Relaxed structures: ZrVW

Biaxial strain was applied to ZrVW in the (001) plane. Positive strain is tensile. The atoms and the rest of the lattice relaxed, so that the only stress is the imposed one.

ZrVW (Imma), relaxed in rev-vdW-DF2 (CP2K):
{"group": "Imma", "cell": {"a": 5.286, "b": 5.288, "c": 7.435}, "sites": [["V", "4b", 0, 0, 0.5], ["W", "4c", 0.25, 0.25, 0.25], ["Zr", "4e", 0, 0.25, 0.8746]]}

ZrVW (Imma), -0.5% biaxial strain in the (001) plane, relaxed in PBE (GPAW):
{"group": "Imma", "cell": {"a": 5.276, "b": 5.298, "c": 7.529}, "sites": [["V", "4b", 0, 0, 0.5], ["W", "4d", 0.25, 0.25, 0.75], ["Zr", "4e", 0, 0.25, 0.1249]]}

ZrVW (Imma), -0.5% biaxial strain in the (001) plane, relaxed in PBEsol (VASP):
{"group": "Imma", "cell": {"a": 5.207, "b": 5.241, "c": 7.447}, "sites": [["V", "4b", 0, 0, 0.5], ["W", "4d", 0.25, 0.25, 0.75], ["Zr", "4e", 0, 0.25, 0.125]]}

ZrVW (Imma), -0.5% biaxial strain in the (001) plane, relaxed in rev-vdW-DF2 (CP2K):
{"group": "Imma", "cell": {"a": 5.26, "b": 5.261, "c": 7.483}, "sites": [["V", "4b", 0, 0, 0.5], ["W", "4d", 0.25, 0.25, 0.75], ["Zr", "4e", 0, 0.25, 0.1252]]}

ZrVW (Imma), -1% biaxial strain in the (001) plane, relaxed in PBE (GPAW):
{"group": "Imma", "cell": {"a": 5.249, "b": 5.272, "c": 7.577}, "sites": [["V", "4b", 0, 0, 0.5], ["W", "4d", 0.25, 0.25, 0.75], ["Zr", "4e", 0, 0.25, 0.1248]]}

ZrVW (Imma), -1% biaxial strain in the (001) plane, relaxed in PBEsol (VASP):
{"group": "Imma", "cell": {"a": 5.18, "b": 5.215, "c": 7.495}, "sites": [["V", "4b", 0, 0, 0.5], ["W", "4d", 0.25, 0.25, 0.75], ["Zr", "4e", 0, 0.25, 0.1249]]}

ZrVW (Imma), -1% biaxial strain in the (001) plane, relaxed in rev-vdW-DF2 (CP2K):
{"group": "Imma", "cell": {"a": 5.233, "b": 5.235, "c": 7.531}, "sites": [["V", "4b", 0, 0, 0.5], ["W", "4d", 0.25, 0.25, 0.75], ["Zr", "4e", 0, 0.25, 0.1251]]}

ZrVW (Imma), -1.5% biaxial strain in the (001) plane, relaxed in PBE (GPAW):
{"group": "Imma", "cell": {"a": 5.223, "b": 5.245, "c": 7.625}, "sites": [["V", "4b", 0, 0, 0.5], ["W", "4d", 0.25, 0.25, 0.75], ["Zr", "4e", 0, 0.25, 0.1247]]}

ZrVW (Imma), -1.5% biaxial strain in the (001) plane, relaxed in PBEsol (VASP):
{"group": "Imma", "cell": {"a": 5.154, "b": 5.189, "c": 7.543}, "sites": [["V", "4b", 0, 0, 0.5], ["W", "4d", 0.25, 0.25, 0.75], ["Zr", "4e", 0, 0.25, 0.1247]]}

ZrVW (Imma), -1.5% biaxial strain in the (001) plane, relaxed in rev-vdW-DF2 (CP2K):
{"group": "Imma", "cell": {"a": 5.207, "b": 5.208, "c": 7.58}, "sites": [["V", "4b", 0, 0, 0.5], ["W", "4d", 0.25, 0.25, 0.75], ["Zr", "4e", 0, 0.25, 0.1249]]}

ZrVW (Imma), -1.5% biaxial strain in the (001) plane, other dimensions held, relaxed in PBE (GPAW):
{"group": "Imma", "cell": {"a": 5.223, "b": 5.245, "c": 7.482}, "sites": [["V", "4b", 0, 0, 0.5], ["W", "4d", 0.25, 0.25, 0.75], ["Zr", "4e", 0, 0.25, 0.125]]}

ZrVW (Imma), -1.5% biaxial strain in the (001) plane, other dimensions held, relaxed in PBEsol (VASP):
{"group": "Imma", "cell": {"a": 5.154, "b": 5.189, "c": 7.399}, "sites": [["V", "4b", 0, 0, 0.5], ["W", "4d", 0.25, 0.25, 0.75], ["Zr", "4e", 0, 0.25, 0.1251]]}

ZrVW (Imma), -1.5% biaxial strain in the (001) plane, other dimensions held, relaxed in rev-vdW-DF2 (CP2K):
{"group": "Imma", "cell": {"a": 5.207, "b": 5.208, "c": 7.435}, "sites": [["V", "4b", 0, 0, 0.5], ["W", "4d", 0.25, 0.25, 0.75], ["Zr", "4e", 0, 0.25, 0.1253]]}
